Relaxed structures: CuInO2

Films of CuInO2 with (10-10) faces were cut to different thicknesses. Each has the bulk's composition, and bare surfaces. The in-plane lattice was held at the bulk's, and all atoms relaxed.

The (10-10) surface of CuInO2 (R-3m), 4.8 Å film, relaxed in PBEsol (GPAW):
20
Lattice="17.37 0 0 0 3.2997 0 0 0 16.8218" pbc="T T F"
O 13.468 1.65 6.194
O 9.963 1.65 6.733
Cu 11.685 1.65 6.699
In 2.656 1.65 6.874
In 14.389 0 7.078
O 3.848 0 7.739
O 7.443 0 7.71
O 15.637 1.65 7.845
Cu 5.703 0 8.043
Cu 0 1.65 8.411
In 8.685 1.65 8.411
Cu 11.667 0 8.778
O 1.733 1.65 8.976
O 9.927 0 9.112
O 13.522 0 9.083
In 2.981 0 9.743
In 14.714 1.65 9.947
Cu 5.685 1.65 10.123
O 7.407 1.65 10.089
O 3.902 1.65 10.628

The (10-10) surface of CuInO2 (R-3m), 5.7 Å film, relaxed in PBEsol (GPAW):
24
Lattice="17.37 0 0 0 3.2997 0 0 0 17.7773" pbc="T T F"
O 10.087 1.65 6.295
O 13.641 1.65 6.417
Cu 11.809 1.65 6.511
In 2.755 1.65 6.938
O 7.478 0 7.511
In 14.376 0 7.462
O 3.902 0 7.6
In 8.744 1.65 7.828
Cu 5.716 0 7.872
O 15.543 1.65 8.362
Cu 17.345 1.65 8.738
O 1.788 1.65 8.808
O 9.792 0 8.969
Cu 11.605 0 9.039
O 13.407 0 9.416
In 2.836 0 9.949
Cu 5.864 1.65 9.905
O 7.678 1.65 10.178
O 4.102 1.65 10.266
In 14.574 1.65 10.315
In 8.825 0 10.84
Cu 17.141 0 11.266
O 15.309 0 11.36
O 1.493 0 11.482
